Computed properties of Cs2LiAg3Cl4I2 (P1)

Cs2LiAg3Cl4I2 was derived from CsCu2Cl2I (P21/m) by replacing Cu by Li, then replacing 75% of the Li by Ag in an ordered pattern.

Method
We optimised the atoms and lattice with plane-wave r2SCAN. We then ran the hybrid HSE06 on the result. For comparison we relaxed it with PBEsol.

Computing times, on virtual CPUs of a shared Intel Xeon server
Method | k-points | One run
r2SCAN | 4×4×3 | 3.7 min on 2 CPUs
PBEsol | 4×4×3 | 4.3 min on 1 CPU
r2SCAN+D3(BJ)-ATM+SOC | 4×4×3 | 5.8 min on 4 CPUs
HSE06 | 2×2×2 | 3.9 min on 1 CPU
One run is the wall time to compute the 12-atom cell from scratch, at fixed geometry with those k-points, plus any analysis of its bands, orbitals and charges, which differs between methods.

Spin-orbit coupling is left out of the properties listed below, though the crystal holds I. The formation energy's elemental references include the I2 molecule.

Structure
The crystal is triclinic (P1). Its primitive cell in POSCAR format:
Cs2LiAg3Cl4I2
1.0
7.7568 -0.0549 0.1584
-0.0439 5.9388 0.0159
-3.0144 0.0441 8.5587
Cl Ag Li I Cs
4 3 1 2 2
Direct
0.1125 0.7372 0.7265
0.9077 0.2488 0.2818
0.6324 0.7555 0.4084
0.3722 0.2627 0.6121
0.3907 0.0009 0.8453
0.6168 0.0001 0.1627
0.6228 0.5019 0.1754
0.3529 0.5019 0.8
0.7048 0.732 0.9229
0.2858 0.2629 0.0661
0.1685 0.7583 0.36
0.833 0.2379 0.6389

Stability
At 0 K, r2SCAN finds a vibration that is very soft or unstable. Its r2SCAN energy of mixing from CsLi2Cl2I and CsAg2Cl2I in the P21/m structure is +6 meV/atom.

Properties
Band gap (eV): r2SCAN gives 3.11, HSE06 gives 3.85, PBEsol gives 2.59
Formation energy (eV/atom): r2SCAN gives −1.329, PBEsol gives −1.164
Volume per atom (Å³): r2SCAN gives 33.09, PBEsol gives 31.57
Bulk modulus (GPa): PBEsol gives 10
Harmonic-mean electron mass (m_e): r2SCAN gives 0.479, PBEsol gives 0.420

In r2SCAN the gap is direct; the valence edge is mainly I p, Ag d and Cl p.